Relaxed structures: Ir3CuZn4

In Ir3CuZn4, every Ir atom was replaced by Ru, Rh or Pt. Each began in the structure of Ir3CuZn4, and the atoms and the lattice relaxed within its symmetry.

Ir3CuZn4 (Cmcm), relaxed in PBEsol (VASP):
{"group": "Cmcm", "cell": {"a": 5.993, "b": 11.816, "c": 5.975}, "sites": [["Cu", "4c", 0, 0.1236, 0.25], ["Ir", "4c", 0, 0.1237, 0.75], ["Ir", "4c", 0, 0.373, 0.75], ["Ir", "4c", 0, 0.3746, 0.25], ["Zn", "8d", 0.25, 0.25, 0], ["Zn", "8e", 0.2485, 0, 0]]}

Ru3CuZn4 (Cmcm), relaxed in PBEsol (VASP):
{"group": "Cmcm", "cell": {"a": 6.151, "b": 11.719, "c": 5.787}, "sites": [["Cu", "4c", 0, 0.1259, 0.25], ["Ru", "4c", 0, 0.1277, 0.75], ["Ru", "4c", 0, 0.3779, 0.75], ["Ru", "4c", 0, 0.3813, 0.25], ["Zn", "8d", 0.25, 0.25, 0], ["Zn", "8e", 0.2396, 0, 0]]}

Rh3CuZn4 (Cmcm), relaxed in PBEsol (VASP):
{"group": "Cmcm", "cell": {"a": 5.953, "b": 11.752, "c": 5.942}, "sites": [["Cu", "4c", 0, 0.1234, 0.25], ["Rh", "4c", 0, 0.1214, 0.75], ["Rh", "4c", 0, 0.3721, 0.25], ["Rh", "4c", 0, 0.3733, 0.75], ["Zn", "8d", 0.25, 0.25, 0], ["Zn", "8e", 0.2469, 0.5, 0]]}

Pt3CuZn4 (Cmcm), relaxed in PBEsol (VASP):
{"group": "Cmcm", "cell": {"a": 5.558, "b": 14.173, "c": 5.559}, "sites": [["Cu", "4c", 0, 0.3768, 0.25], ["Pt", "4c", 0, 0.1262, 0.75], ["Pt", "4c", 0, 0.1264, 0.25], ["Pt", "4c", 0, 0.3762, 0.75], ["Zn", "8d", 0.25, 0.25, 0], ["Zn", "8e", 0.2498, 0.5, 0]]}
